Relaxed structures: TaGaAs

In TaGaAs, every Ga atom was replaced by Al or In. Each began in the structure of TaGaAs, and the atoms and the lattice relaxed within its symmetry.

TaAlAs (C2), held on the lattice of TaGaAs, relaxed in PBEsol (GPAW):
{"group": "C2", "cell": {"a": 4.94, "b": 8.608, "c": 6.757, "beta": 91.53}, "sites": [["Al", "2b", 0, 0.8474, 0.5], ["Al", "4c", 0.2459, 0.9138, 0.8326], ["As", "2b", 0, 0.1767, 0.5], ["As", "4c", 0.2468, 0.0742, 0.16], ["Ta", "2b", 0, 0.5106, 0.5], ["Ta", "4c", 0.246, 0.7447, 0.1662]]}
